Orthorhombic Sn2SbAs5 from first principles

Sn2SbAs5 was derived from SnSb3 (Pmm2) by replacing 83.3% of the Sb by As in an ordered pattern.

How was it computed?
r2SCAN: meta-GGA DFT, gave the structure
HSE06: hybrid DFT, relaxed for itself
PBEsol: plane-wave DFT, relaxed for itself
PET-MAD-S 1.6: machine-learned potential, relaxed for itself

Computing times, on virtual CPUs of a shared AMD EPYC server
Method | k-points | One run
r2SCAN | 7×7×7 | 2.1 min on 1 CPU
PBEsol | 7×7×7 | 73 s on 1 CPU
HSE06 | 6×6×6 | 2.6 min on 8 CPUs
PET-MAD-S 1.6 | n/a | under 1 s on 1 CPU
One run is the wall time to compute the 8-atom cell from scratch, at fixed geometry with those k-points, plus any analysis of its bands, orbitals and charges, which differs between methods.

A machine-learned potential finds that this structure, once disturbed, distorts and gains at least 16 meV per atom. HSE06 tends to make a metal's bands too wide and its moments too large, so a GGA is often nearer to measurement. The density of states is a broadened average over interpolated bands, and can be 20% or more from the value at the Fermi level itself.

Where are the atoms?
{"space_group": "Fmm2 (No. 42)", "abc_angstrom": [7.933, 11.241, 8.729], "angles": [90, 90, 90], "sites": [["Sn", "8b", 0.25, 0.25, 0.4988], ["As", "8d", 0.2621, 0, 0.4401], ["As", "8c", 0, 0.2557, 0.2115], ["As", "4a", 0, 0, 0.7543], ["Sb", "4a", 0, 0, 0.2364]]}

What does the calculation predict?
Property | r2SCAN | HSE06 | PBEsol | PET-MAD-S 1.6
Formation energy (eV/atom) | 0.010 | 0.021 | −0.016 | −0.005
Volume per atom (Å³) | 24.32 | 23.97 | 23.10 | 24.09
Density of states within 0.4 eV of E_F (states/eV per atom) | 0.37 | 0.32 | 0.42 | n/a

It has no band gap in r2SCAN. It has none in HSE06 either.

What is known of its stability?
At 0 K, r2SCAN finds it unstable, with imaginary vibration at the zone centre (down to 114i cm⁻¹).